Computed properties of BaSrO4 (Pmn21)

The starting structure is that of SrO2 (Pnma), with half of the Sr replaced by Ba in one ordered arrangement.

How was it computed?
VASP relaxed the cell in PBEsol, with PBE PAW potentials (O, Sr_sv, Ba_sv), a 520 eV cutoff, Gaussian smearing of 0.02 eV. That geometry also served for the hybrid HSE06@PBE (GPAW) and r2SCAN (VASP).

Computing times, on virtual CPUs of a shared server
Method | k-points | One run
PBEsol (VASP) | 5×3×5 | not given
r2SCAN (VASP) | 5×3×5 | not given
HSE06@PBE (GPAW) | 3×2×3 | 4.2 min on 4 CPUs
One run is the wall time to compute the 12-atom cell from scratch, at fixed geometry with those k-points, plus any analysis of its bands, orbitals and charges, which differs between methods.

In PBEsol, the conduction edge lies off the points of symmetry and was only roughly located, which at times puts the electron mass 10% or more off. In PBEsol, the valence edge lies off the points of symmetry and was only roughly located, which at times puts the hole mass 10% or more off.

Where are the atoms?
The crystal is orthorhombic (Pmn21). Its primitive cell in extended XYZ format, in Å:
12
Lattice="5.0735 0 0 0 8.1609 0 0 0 5.4972" pbc="T T T"
O 0 1.101 1.952
O 0 4.941 0.796
O 2.537 3.22 3.545
O 2.537 7.059 4.7
O 0 1.031 3.443
O 0 4.87 4.806
O 2.537 3.29 2.057
O 2.537 7.13 0.694
Sr 0 3.47 2.79
Sr 2.537 4.691 0.041
Ba 0 7.481 5.454
Ba 2.537 0.68 2.705

Ba has 8 O at 2.64 to 2.69 Å; Sr has 8 O at 2.45 to 2.66 Å.

What does the calculation predict?
Property | Method and value
Band gap (eV) | PBEsol gives 2.46, HSE06@PBE gives 4.37, r2SCAN gives 2.89
Formation energy (eV/atom) | PBEsol gives −1.923
Volume per atom (Å³) | PBEsol gives 18.97
Harmonic-mean electron mass (m_e) | PBEsol gives 1.077, r2SCAN gives 1.041
Harmonic-mean hole mass (m_e) | PBEsol gives 2.25, r2SCAN gives 2.32

In PBEsol the gap is indirect; the valence edge is mainly O p. The machine-learned potential SevenNet-l3i5+D3(BJ) has no result, as it relaxes the parent to another structure.